Crystal record: Hf4In2BN (P-3m1)

The starting structure is a calculated one from the Open Quantum Materials Database.

The geometry is from r2SCAN (our DFT code, 500 eV cutoff) under symmetry constraints. Single-point runs followed with the hybrid HISS (our DFT code). Values from PBEsol (our DFT code) and the machine-learned potential PET-MAD-S 1.6 follow a separate relaxation.

Computing times, on virtual CPUs of a shared AMD EPYC server
Method | k-points | One run
r2SCAN (our DFT code) | 13×13×3 | 76 s on 1 CPU
r2SCAN (VASP) | 13×13×3 | not given
PBEsol (our DFT code) | 13×13×3 | 49 s on 1 CPU
HSE06 (our DFT code) | 12×12×3 | 47 s on 12 CPUs
HISS (our DFT code) | 12×12×3 | 39 s on 12 CPUs
PET-MAD-S 1.6 | n/a | under 1 s on 1 CPU
One run is the wall time to compute the 8-atom cell from scratch, at fixed geometry with those k-points, plus any analysis of its bands, orbitals and charges, which differs between methods.

HISS tends to make a metal's bands too wide and its moments too large, so a GGA is often nearer to measurement. HISS is a doubly range-separated hybrid on PBE, with exact exchange only at middle range. The density of states is a broadened average over interpolated bands, and can be 20% or more from the value at the Fermi level itself.

The crystal is trigonal (P-3m1). Its primitive cell in POSCAR format:
Hf4In2BN
1.0
3.3454 0 0
-1.6727 2.8972 0
0 0 14.7214
B N In Hf
1 1 2 4
Direct
0 0 0
0 0 0.5
0.3333 0.6667 0.7448
0.6667 0.3333 0.2552
0.3333 0.6667 0.0862
0.6667 0.3333 0.9138
0.3333 0.6667 0.4196
0.6667 0.3333 0.5804

Formation energy (eV/atom): r2SCAN gives −0.825, PBEsol gives −0.794, PET-MAD-S 1.6 gives −0.828
Volume per atom (Å³): r2SCAN gives 17.84, PBEsol gives 17.47, PET-MAD-S 1.6 gives 17.67
Bulk modulus (GPa): PBEsol gives 131, PET-MAD-S 1.6 gives 99
Density of states at E_F (states/eV per atom): r2SCAN gives 0.34, PBEsol gives 0.36, HISS gives 0.27
Shear modulus (GPa): PBEsol gives 85, PET-MAD-S 1.6 gives 72
Debye temperature from elasticity (K): PBEsol gives 346, PET-MAD-S 1.6 gives 318
Highest phonon at Γ (cm⁻¹): PBEsol gives 598, PET-MAD-S 1.6 gives 583

It has no band gap in r2SCAN, and the states at the Fermi level are mainly Hf d. It has none in HSE06 or HISS either.

At 0 K, PBEsol finds no imaginary vibration at the zone centre.